Crystal record: Pt4InSn7 (P-43m)

Pt4InSn7 was derived from PtSn2 (Fm-3m) by replacing 12.5% of the Sn by In in an ordered pattern.

Method
r2SCAN: meta-GGA DFT (VASP), gave the structure
PET-OMAD-S: machine-learned potential, relaxed for itself

Computing times, on virtual CPUs of a shared Intel Xeon server
Method | k-points | One run
r2SCAN (VASP) | 5×5×5 | 2.2 min on 2 CPUs
PET-OMAD-S | n/a | under 1 s on 1 CPU
One run is the wall time to compute the 12-atom cell from scratch, at fixed geometry with those k-points, plus any analysis of its bands, orbitals and charges, which differs between methods.

The thermal expansion is from quasi-harmonic theory to first order, for the perfect crystal. Against 74 measured crystals, r2SCAN's mean coefficient was typically 10% off, and one time in ten 30% or more. PBEsol's was no worse, at 9% and 21%. The phonons were computed in supercells, with k-meshes of their own and a smearing of 0.3 eV. The learned potential's expansion is only a rough guide: typically 10% off PBEsol's, and at times a third or more. A metal's electrons add a small part, which the learned potential leaves out. The heat capacity is that of harmonic phonons and any free electrons at the static lattice, with the work of expansion. Against 65 measured crystals, the heat capacity in r2SCAN or PBEsol was typically 1.5% off, and one time in ten 5% or more.

Structure
{"space_group": "P-43m (No. 215)", "abc_angstrom": [6.463, 6.463, 6.463], "angles": [90, 90, 90], "sites": [["In", "1b", 0.5, 0.5, 0.5], ["Sn", "3d", 0, 0, 0.5], ["Sn", "1a", 0, 0, 0], ["Sn", "3c", 0, 0.5, 0.5], ["Pt", "4e", 0.249, 0.249, 0.751]]}

Properties
Method | Formation energy (eV/atom) | Volume per atom (Å³) | Mean linear thermal expansion coefficient at 300 K (10⁻⁶/K) | Heat capacity at constant pressure at 300 K (J/(K·mol of atoms))
r2SCAN | −0.477 | 22.49 | 11.8 | 25.0
PET-OMAD-S | −0.485 | 22.18 | 13.7 | 25.0

It has no band gap in r2SCAN, and the states at the Fermi level are mainly Pt d and Sn p.

Stability
At 0 K, r2SCAN finds no imaginary vibration at the zone centre.